Relaxed structures: BaSrAl4O8

In BaSrAl4O8, every Al atom was replaced by Ga or In. Each began in the structure of BaSrAl4O8, and the atoms and the lattice relaxed within its symmetry.

BaSrAl4O8 (P-31m), relaxed in r2SCAN+D3(BJ)-ATM:
{"group": "P-31m", "cell": {"a": 5.259, "c": 7.872}, "sites": [["Al", "4h", "1/3", "2/3", 0.2219], ["Ba", "1a", 0, 0, 0], ["O", "2c", "1/3", "2/3", 0], ["O", "6k", 0, 0.3624, 0.2879], ["Sr", "1b", 0, 0, 0.5]]}

BaSrGa4O8 (P-31m), relaxed in PBEsol:
{"group": "P-31m", "cell": {"a": 5.364, "c": 8.126}, "sites": [["Ba", "1a", 0, 0, 0], ["Ga", "4h", "1/3", "2/3", 0.2248], ["O", "2c", "1/3", "2/3", 0], ["O", "6k", 0, 0.341, 0.2914], ["Sr", "1b", 0, 0, 0.5]]}

BaSrGa4O8 (P-31m), relaxed in r2SCAN+D3(BJ)-ATM:
{"group": "P-31m", "cell": {"a": 5.372, "c": 8.098}, "sites": [["Ba", "1a", 0, 0, 0], ["Ga", "4h", "1/3", "2/3", 0.2252], ["O", "2c", "1/3", "2/3", 0], ["O", "6k", 0, 0.3446, 0.2915], ["Sr", "1b", 0, 0, 0.5]]}

BaSrIn4O8 (P-31m), unstable to distortion according to a learned potential, relaxed in r2SCAN+D3(BJ)-ATM:
{"group": "P-31m", "cell": {"a": 5.824, "c": 8.315}, "sites": [["Ba", "1a", 0, 0, 0], ["In", "4h", "1/3", "2/3", 0.2419], ["O", "2c", "1/3", "2/3", 0], ["O", "6k", 0, 0.3164, 0.3009], ["Sr", "1b", 0, 0, 0.5]]}

BaSrGa4O8 (P-31m), held on the lattice of BaSrAl4O8, relaxed in HSE06:
{"group": "P-31m", "cell": {"a": 5.266, "c": 7.922}, "sites": [["Ba", "1a", 0, 0, 0], ["Ga", "4h", "1/3", "2/3", 0.2281], ["O", "2c", "1/3", "2/3", 0], ["O", "6k", 0, 0.3397, 0.2946], ["Sr", "1b", 0, 0, 0.5]]}

BaSrGa4O8 (P-31m), held on the lattice of BaSrAl4O8, relaxed in PBEsol:
{"group": "P-31m", "cell": {"a": 5.253, "c": 7.902}, "sites": [["Ba", "1a", 0, 0, 0], ["Ga", "4h", "1/3", "2/3", 0.2287], ["O", "2c", "1/3", "2/3", 0], ["O", "6k", 0, 0.3361, 0.2955], ["Sr", "1b", 0, 0, 0.5]]}

BaSrGa4O8 (P-31m), held on the lattice of BaSrAl4O8, relaxed in r2SCAN:
{"group": "P-31m", "cell": {"a": 5.27, "c": 7.904}, "sites": [["Ba", "1a", 0, 0, 0], ["Ga", "4h", "1/3", "2/3", 0.2286], ["O", "2c", "1/3", "2/3", 0], ["O", "6k", 0, 0.34, 0.2953], ["Sr", "1b", 0, 0, 0.5]]}

BaSrGa4O8 (P-31m), held on the lattice of BaSrAl4O8, relaxed in r2SCAN+D3(BJ)-ATM:
{"group": "P-31m", "cell": {"a": 5.259, "c": 7.872}, "sites": [["Ba", "1a", 0, 0, 0], ["Ga", "4h", "1/3", "2/3", 0.2292], ["O", "2c", "1/3", "2/3", 0], ["O", "6k", 0, 0.3397, 0.2959], ["Sr", "1b", 0, 0, 0.5]]}
